Relaxed structures: Cd2Zn3SSe4

In Cd2Zn3SSe4, one Cd atom in 8 (next to 3 S and 1 Se) was replaced by Mg, Ga or In. All runs used one cell of 40 atoms, in which the atoms and the lattice relaxed.

Cd2Zn3SSe4 (R3m), relaxed in SOGGA (VASP):
{"group": "R3m", "cell": {"a": 4.054, "c": 49.984}, "sites": [["Cd", "3a", 0, 0, 0.402], ["Cd", "3a", 0, 0, 0.5975], ["S", "3a", 0, 0, 0.2463], ["Se", "3a", 0, 0, 0.047], ["Se", "3a", 0, 0, 0.4542], ["Se", "3a", 0, 0, 0.6499], ["Se", "3a", 0, 0, 0.8515], ["Zn", "3a", 0, 0, 0.2002], ["Zn", "3a", 0, 0, 0.8029], ["Zn", "3a", 0, 0, 0.9985]]}

Cd2Zn3SSe4 (R3m), relaxed in r2SCAN+D4 (our DFT code):
{"group": "R3m", "cell": {"a": 4.076, "c": 50.317}, "sites": [["Cd", "3a", 0, 0, 0.4019], ["Cd", "3a", 0, 0, 0.5975], ["S", "3a", 0, 0, 0.2462], ["Se", "3a", 0, 0, 0.047], ["Se", "3a", 0, 0, 0.4542], ["Se", "3a", 0, 0, 0.6499], ["Se", "3a", 0, 0, 0.8515], ["Zn", "3a", 0, 0, 0.2002], ["Zn", "3a", 0, 0, 0.803], ["Zn", "3a", 0, 0, 0.9986]]}

Cd2Zn3SSe4 (R3m), relaxed in HISS (our DFT code):
{"group": "R3m", "cell": {"a": 4.086, "c": 50.348}, "sites": [["Cd", "3a", 0, 0, 0.4025], ["Cd", "3a", 0, 0, 0.5983], ["S", "3a", 0, 0, 0.7535], ["Se", "3a", 0, 0, 0.1485], ["Se", "3a", 0, 0, 0.3501], ["Se", "3a", 0, 0, 0.5461], ["Se", "3a", 0, 0, 0.9528], ["Zn", "3a", 0, 0, 0.0013], ["Zn", "3a", 0, 0, 0.1972], ["Zn", "3a", 0, 0, 0.7997]]}

Mg substituting for Cd (next to 3 S and 1 Se) in Cd2Zn3SSe4 (R3m), 1 in 8, relaxed in r2SCAN (our DFT code):
{"group": "R3m", "cell": {"a": 8.17, "c": 50.398}, "sites": [["Cd", "3a", 0, 0, 0.0987], ["Cd", "9b", 0.167, 0.3339, 0.4314], ["Cd", "9b", 0.1672, 0.3344, 0.2359], ["Mg", "3a", 0, 0, 0.9033], ["S", "3a", 0, 0, 0.2537], ["S", "9b", 0.1708, 0.3416, 0.5864], ["Se", "3a", 0, 0, 0.0462], ["Se", "3a", 0, 0, 0.4528], ["Se", "3a", 0, 0, 0.6478], ["Se", "3a", 0, 0, 0.8518], ["Se", "9b", 0.0003, 0.5002, 0.6485], ["Se", "9b", 0.0012, 0.5006, 0.4533], ["Se", "9b", 0.1668, 0.3335, 0.1834], ["Se", "9b", 0.1669, 0.3339, 0.379], ["Zn", "3a", 0, 0, 0.2998], ["Zn", "3a", 0, 0, 0.5013], ["Zn", "3a", 0, 0, 0.6966], ["Zn", "9b", 0.0007, 0.5003, 0.6971], ["Zn", "9b", 0.0026, 0.5013, 0.5018], ["Zn", "9b", 0.1672, 0.3343, 0.6326]]}

Mg substituting for Cd (next to 3 S and 1 Se) in Cd2Zn3SSe4 (R3m), 1 in 8, relaxed in PBEsol (our DFT code):
{"group": "R3m", "cell": {"a": 8.119, "c": 50.04}, "sites": [["Cd", "3a", 0, 0, 0.9014], ["Cd", "9b", 0.0004, 0.5002, 0.9019], ["Cd", "9b", 0.0009, 0.5004, 0.0975], ["Mg", "3a", 0, 0, 0.0967], ["S", "3a", 0, 0, 0.7464], ["S", "9b", 0.0064, 0.5032, 0.7469], ["Se", "3a", 0, 0, 0.1485], ["Se", "3a", 0, 0, 0.352], ["Se", "3a", 0, 0, 0.5472], ["Se", "3a", 0, 0, 0.9538], ["Se", "9b", 0.0001, 0.5, 0.1499], ["Se", "9b", 0.0004, 0.5002, 0.9542], ["Se", "9b", 0.1668, 0.3336, 0.6849], ["Se", "9b", 0.1671, 0.3342, 0.8801], ["Zn", "3a", 0, 0, 0.3032], ["Zn", "3a", 0, 0, 0.4986], ["Zn", "3a", 0, 0, 0.7003], ["Zn", "9b", 0.0005, 0.5003, 0.7007], ["Zn", "9b", 0.1669, 0.3339, 0.6362], ["Zn", "9b", 0.1678, 0.3357, 0.8316]]}

Mg substituting for Cd (next to 3 S and 1 Se) in Cd2Zn3SSe4 (R3m), 1 in 8, relaxed in SOGGA (VASP):
{"group": "R3m", "cell": {"a": 8.096, "c": 49.922}, "sites": [["Cd", "3a", 0, 0, 0.0985], ["Cd", "9b", 0.1669, 0.3337, 0.4313], ["Cd", "9b", 0.1671, 0.3342, 0.2359], ["Mg", "3a", 0, 0, 0.9033], ["S", "3a", 0, 0, 0.2537], ["S", "9b", 0.1699, 0.3399, 0.5865], ["Se", "3a", 0, 0, 0.0461], ["Se", "3a", 0, 0, 0.4529], ["Se", "3a", 0, 0, 0.6479], ["Se", "3a", 0, 0, 0.8515], ["Se", "9b", 0.0003, 0.5002, 0.6484], ["Se", "9b", 0.001, 0.5005, 0.4533], ["Se", "9b", 0.1667, 0.3334, 0.1834], ["Se", "9b", 0.1669, 0.3337, 0.379], ["Zn", "3a", 0, 0, 0.2998], ["Zn", "3a", 0, 0, 0.5015], ["Zn", "3a", 0, 0, 0.6967], ["Zn", "9b", 0.0006, 0.5003, 0.6971], ["Zn", "9b", 0.0024, 0.5012, 0.5018], ["Zn", "9b", 0.167, 0.3339, 0.6327]]}

Mg substituting for Cd (next to 3 S and 1 Se) in Cd2Zn3SSe4 (R3m), 1 in 8, relaxed in HISS (our DFT code):
{"group": "R3m", "cell": {"a": 8.157, "c": 50.264}, "sites": [["Cd", "3a", 0, 0, 0.4012], ["Cd", "9b", 0.0005, 0.5003, 0.4018], ["Cd", "9b", 0.0009, 0.5004, 0.5974], ["Mg", "3a", 0, 0, 0.5967], ["S", "3a", 0, 0, 0.2465], ["S", "9b", 0.0075, 0.5037, 0.2471], ["Se", "3a", 0, 0, 0.0473], ["Se", "3a", 0, 0, 0.4536], ["Se", "3a", 0, 0, 0.6484], ["Se", "3a", 0, 0, 0.8521], ["Se", "9b", 0.0002, 0.5001, 0.6499], ["Se", "9b", 0.0005, 0.5002, 0.4541], ["Se", "9b", 0.1668, 0.3336, 0.1849], ["Se", "9b", 0.1672, 0.3343, 0.3803], ["Zn", "3a", 0, 0, 0.2003], ["Zn", "3a", 0, 0, 0.8033], ["Zn", "3a", 0, 0, 0.9987], ["Zn", "9b", 0.0009, 0.5005, 0.2007], ["Zn", "9b", 0.1669, 0.3339, 0.1362], ["Zn", "9b", 0.1678, 0.3356, 0.3316]]}

Mg substituting for Cd (next to 3 S and 1 Se) in Cd2Zn3SSe4 (R3m), 1 in 8, relaxed in HSE06 (our DFT code):
{"group": "R3m", "cell": {"a": 8.21, "c": 50.553}, "sites": [["Cd", "3a", 0, 0, 0.4011], ["Cd", "9b", 0.0006, 0.5003, 0.4017], ["Cd", "9b", 0.0009, 0.5004, 0.5974], ["Mg", "3a", 0, 0, 0.5967], ["S", "3a", 0, 0, 0.2466], ["S", "9b", 0.008, 0.504, 0.2472], ["Se", "3a", 0, 0, 0.0474], ["Se", "3a", 0, 0, 0.4536], ["Se", "3a", 0, 0, 0.6482], ["Se", "3a", 0, 0, 0.8522], ["Se", "9b", 0.0002, 0.5001, 0.6499], ["Se", "9b", 0.0005, 0.5002, 0.454], ["Se", "9b", 0.1668, 0.3337, 0.1849], ["Se", "9b", 0.1672, 0.3344, 0.3803], ["Zn", "3a", 0, 0, 0.2003], ["Zn", "3a", 0, 0, 0.8033], ["Zn", "3a", 0, 0, 0.9987], ["Zn", "9b", 0.001, 0.5005, 0.2008], ["Zn", "9b", 0.167, 0.3339, 0.1361], ["Zn", "9b", 0.1679, 0.3358, 0.3316]]}

Ga substituting for Cd (next to 3 S and 1 Se) in Cd2Zn3SSe4 (R3m), 1 in 8, relaxed in r2SCAN (our DFT code):
{"group": "R3m", "cell": {"a": 8.184, "c": 50.387}, "sites": [["Cd", "3a", 0, 0, 0.9008], ["Cd", "9b", 0.0011, 0.5006, 0.9021], ["Cd", "9b", 0.1669, 0.3337, 0.431], ["Ga", "3a", 0, 0, 0.0967], ["S", "3a", 0, 0, 0.7461], ["S", "9b", 0.0154, 0.5077, 0.7474], ["Se", "3a", 0, 0, 0.1471], ["Se", "3a", 0, 0, 0.353], ["Se", "3a", 0, 0, 0.5474], ["Se", "3a", 0, 0, 0.9536], ["Se", "9b", 0.0012, 0.5006, 0.1499], ["Se", "9b", 0.0012, 0.5006, 0.9545], ["Se", "9b", 0.1668, 0.3337, 0.6849], ["Se", "9b", 0.168, 0.336, 0.8797], ["Zn", "3a", 0, 0, 0.3038], ["Zn", "3a", 0, 0, 0.4991], ["Zn", "3a", 0, 0, 0.7], ["Zn", "9b", 0.0034, 0.5017, 0.7005], ["Zn", "9b", 0.1668, 0.3335, 0.8314], ["Zn", "9b", 0.1672, 0.3344, 0.636]]}

Ga substituting for Cd (next to 3 S and 1 Se) in Cd2Zn3SSe4 (R3m), 1 in 8, relaxed in PBEsol (our DFT code):
{"group": "R3m", "cell": {"a": 8.131, "c": 50.005}, "sites": [["Cd", "3a", 0, 0, 0.0992], ["Cd", "9b", 0.0009, 0.5004, 0.9023], ["Cd", "9b", 0.1672, 0.3344, 0.4312], ["Ga", "3a", 0, 0, 0.9033], ["S", "3a", 0, 0, 0.2537], ["S", "9b", 0.1737, 0.3474, 0.5858], ["Se", "3a", 0, 0, 0.0466], ["Se", "3a", 0, 0, 0.4525], ["Se", "3a", 0, 0, 0.647], ["Se", "3a", 0, 0, 0.8528], ["Se", "9b", 0.0004, 0.5002, 0.6485], ["Se", "9b", 0.0028, 0.5014, 0.4535], ["Se", "9b", 0.1673, 0.3345, 0.3789], ["Se", "9b", 0.1673, 0.3346, 0.1834], ["Zn", "3a", 0, 0, 0.3], ["Zn", "3a", 0, 0, 0.5009], ["Zn", "3a", 0, 0, 0.6963], ["Zn", "9b", 0.0001, 0.5001, 0.502], ["Zn", "9b", 0.0012, 0.5006, 0.6975], ["Zn", "9b", 0.1683, 0.3366, 0.6328]]}

Ga substituting for Cd (next to 3 S and 1 Se) in Cd2Zn3SSe4 (R3m), 1 in 8, relaxed in SOGGA (VASP):
{"group": "R3m", "cell": {"a": 8.108, "c": 49.873}, "sites": [["Cd", "3a", 0, 0, 0.9007], ["Cd", "9b", 0.0012, 0.5006, 0.9023], ["Cd", "9b", 0.167, 0.334, 0.431], ["Ga", "3a", 0, 0, 0.0966], ["S", "3a", 0, 0, 0.7462], ["S", "9b", 0.0151, 0.5076, 0.7475], ["Se", "3a", 0, 0, 0.147], ["Se", "3a", 0, 0, 0.3532], ["Se", "3a", 0, 0, 0.5475], ["Se", "3a", 0, 0, 0.9534], ["Se", "9b", 0.0013, 0.5007, 0.15], ["Se", "9b", 0.0014, 0.5007, 0.9546], ["Se", "9b", 0.1669, 0.3337, 0.6848], ["Se", "9b", 0.1683, 0.3365, 0.8797], ["Zn", "3a", 0, 0, 0.3039], ["Zn", "3a", 0, 0, 0.4991], ["Zn", "3a", 0, 0, 0.6999], ["Zn", "9b", 0.0036, 0.5018, 0.7006], ["Zn", "9b", 0.1669, 0.3338, 0.8312], ["Zn", "9b", 0.1674, 0.3347, 0.6358]]}

Ga substituting for Cd (next to 3 S and 1 Se) in Cd2Zn3SSe4 (R3m), 1 in 8, relaxed in HSE06 (our DFT code):
{"group": "R3m", "cell": {"a": 8.228, "c": 50.532}, "sites": [["Cd", "3a", 0, 0, 0.9007], ["Cd", "9b", 0.0009, 0.5005, 0.9019], ["Cd", "9b", 0.1669, 0.3337, 0.4309], ["Ga", "3a", 0, 0, 0.0965], ["S", "3a", 0, 0, 0.7465], ["S", "9b", 0.0157, 0.5079, 0.7478], ["Se", "3a", 0, 0, 0.1468], ["Se", "3a", 0, 0, 0.3529], ["Se", "3a", 0, 0, 0.5476], ["Se", "3a", 0, 0, 0.9534], ["Se", "9b", 0.001, 0.5005, 0.9542], ["Se", "9b", 0.001, 0.5005, 0.1499], ["Se", "9b", 0.1668, 0.3336, 0.6849], ["Se", "9b", 0.1679, 0.3358, 0.88], ["Zn", "3a", 0, 0, 0.3036], ["Zn", "3a", 0, 0, 0.4991], ["Zn", "3a", 0, 0, 0.7002], ["Zn", "9b", 0.0033, 0.5016, 0.7007], ["Zn", "9b", 0.1667, 0.3333, 0.8314], ["Zn", "9b", 0.1672, 0.3343, 0.6359]]}

In substituting for Cd (next to 3 S and 1 Se) in Cd2Zn3SSe4 (R3m), 1 in 8, relaxed in r2SCAN (our DFT code):
{"group": "R3m", "cell": {"a": 8.204, "c": 50.747}, "sites": [["Cd", "3a", 0, 0, 0.9025], ["Cd", "9b", 0.167, 0.334, 0.2352], ["Cd", "9b", 0.1677, 0.3354, 0.4312], ["In", "3a", 0, 0, 0.0977], ["S", "3a", 0, 0, 0.7461], ["S", "9b", 0.1684, 0.3367, 0.079], ["Se", "3a", 0, 0, 0.1513], ["Se", "3a", 0, 0, 0.3509], ["Se", "3a", 0, 0, 0.5469], ["Se", "3a", 0, 0, 0.9546], ["Se", "9b", 0.0006, 0.5003, 0.3513], ["Se", "9b", 0.001, 0.5005, 0.5474], ["Se", "9b", 0.1667, 0.3334, 0.4834], ["Se", "9b", 0.1669, 0.3337, 0.2873], ["Zn", "3a", 0, 0, 0.3024], ["Zn", "3a", 0, 0, 0.4988], ["Zn", "3a", 0, 0, 0.7001], ["Zn", "9b", 0.0007, 0.5004, 0.3027], ["Zn", "9b", 0.0032, 0.5016, 0.4993], ["Zn", "9b", 0.167, 0.3339, 0.0327]]}

In substituting for Cd (next to 3 S and 1 Se) in Cd2Zn3SSe4 (R3m), 1 in 8, relaxed in PBEsol (our DFT code):
{"group": "R3m", "cell": {"a": 8.153, "c": 50.319}, "sites": [["Cd", "3a", 0, 0, 0.9023], ["Cd", "9b", 0.167, 0.3339, 0.2352], ["Cd", "9b", 0.168, 0.336, 0.4313], ["In", "3a", 0, 0, 0.0975], ["S", "3a", 0, 0, 0.7462], ["S", "9b", 0.1688, 0.3375, 0.0793], ["Se", "3a", 0, 0, 0.151], ["Se", "3a", 0, 0, 0.351], ["Se", "3a", 0, 0, 0.547], ["Se", "3a", 0, 0, 0.9544], ["Se", "9b", 0.0001, 0.5001, 0.1501], ["Se", "9b", 0.0005, 0.5002, 0.3513], ["Se", "9b", 0.0006, 0.5003, 0.5474], ["Se", "9b", 0.1668, 0.3337, 0.2873], ["Zn", "3a", 0, 0, 0.3023], ["Zn", "3a", 0, 0, 0.4988], ["Zn", "3a", 0, 0, 0.7001], ["Zn", "9b", 0.0005, 0.5003, 0.3026], ["Zn", "9b", 0.0034, 0.5017, 0.4992], ["Zn", "9b", 0.1668, 0.3337, 0.0328]]}

In substituting for Cd (next to 3 S and 1 Se) in Cd2Zn3SSe4 (R3m), 1 in 8, relaxed in SOGGA (VASP):
{"group": "R3m", "cell": {"a": 8.128, "c": 50.214}, "sites": [["Cd", "3a", 0, 0, 0.0976], ["Cd", "9b", 0.0007, 0.5003, 0.098], ["Cd", "9b", 0.0028, 0.5014, 0.902], ["In", "3a", 0, 0, 0.9024], ["S", "3a", 0, 0, 0.2539], ["S", "9b", 0.0035, 0.5018, 0.2541], ["Se", "3a", 0, 0, 0.0455], ["Se", "3a", 0, 0, 0.4531], ["Se", "3a", 0, 0, 0.6489], ["Se", "3a", 0, 0, 0.849], ["Se", "9b", 0.0003, 0.5002, 0.0459], ["Se", "9b", 0.1667, 0.3334, 0.1833], ["Se", "9b", 0.1669, 0.3338, 0.982], ["Se", "9b", 0.167, 0.3339, 0.786], ["Zn", "3a", 0, 0, 0.3], ["Zn", "3a", 0, 0, 0.5013], ["Zn", "3a", 0, 0, 0.6976], ["Zn", "9b", 0.0003, 0.5001, 0.3006], ["Zn", "9b", 0.1669, 0.3338, 0.0307], ["Zn", "9b", 0.1683, 0.3367, 0.8342]]}

In substituting for Cd (next to 3 S and 1 Se) in Cd2Zn3SSe4 (R3m), 1 in 8, relaxed in r2SCAN+D4 (our DFT code):
{"group": "R3m", "cell": {"a": 8.169, "c": 50.578}, "sites": [["Cd", "3a", 0, 0, 0.0973], ["Cd", "9b", 0.0007, 0.5003, 0.0981], ["Cd", "9b", 0.0021, 0.501, 0.9021], ["In", "3a", 0, 0, 0.9023], ["S", "3a", 0, 0, 0.2539], ["S", "9b", 0.0035, 0.5017, 0.2544], ["Se", "3a", 0, 0, 0.0454], ["Se", "3a", 0, 0, 0.4532], ["Se", "3a", 0, 0, 0.6492], ["Se", "3a", 0, 0, 0.8487], ["Se", "9b", 0.0001, 0.5, 0.85], ["Se", "9b", 0.0004, 0.5002, 0.046], ["Se", "9b", 0.167, 0.334, 0.982], ["Se", "9b", 0.1673, 0.3345, 0.786], ["Zn", "3a", 0, 0, 0.2999], ["Zn", "3a", 0, 0, 0.5012], ["Zn", "3a", 0, 0, 0.6977], ["Zn", "9b", 0.0006, 0.5003, 0.3007], ["Zn", "9b", 0.1671, 0.3341, 0.0306], ["Zn", "9b", 0.1683, 0.3366, 0.834]]}

In substituting for Cd (next to 3 S and 1 Se) in Cd2Zn3SSe4 (R3m), 1 in 8, relaxed in HSE06 (our DFT code):
{"group": "R3m", "cell": {"a": 8.252, "c": 50.825}, "sites": [["Cd", "3a", 0, 0, 0.098], ["Cd", "9b", 0.0004, 0.5002, 0.0983], ["Cd", "9b", 0.0024, 0.5012, 0.9021], ["In", "3a", 0, 0, 0.9029], ["S", "3a", 0, 0, 0.2535], ["S", "9b", 0.0025, 0.5012, 0.2537], ["Se", "3a", 0, 0, 0.0458], ["Se", "3a", 0, 0, 0.4527], ["Se", "3a", 0, 0, 0.6489], ["Se", "3a", 0, 0, 0.8497], ["Se", "9b", 0.0003, 0.5002, 0.0462], ["Se", "9b", 0.1667, 0.3335, 0.1833], ["Se", "9b", 0.1668, 0.3337, 0.7858], ["Se", "9b", 0.1669, 0.3338, 0.9819], ["Zn", "3a", 0, 0, 0.2998], ["Zn", "3a", 0, 0, 0.501], ["Zn", "3a", 0, 0, 0.6977], ["Zn", "9b", 0.0004, 0.5002, 0.3004], ["Zn", "9b", 0.1669, 0.3337, 0.0307], ["Zn", "9b", 0.1682, 0.3364, 0.8341]]}
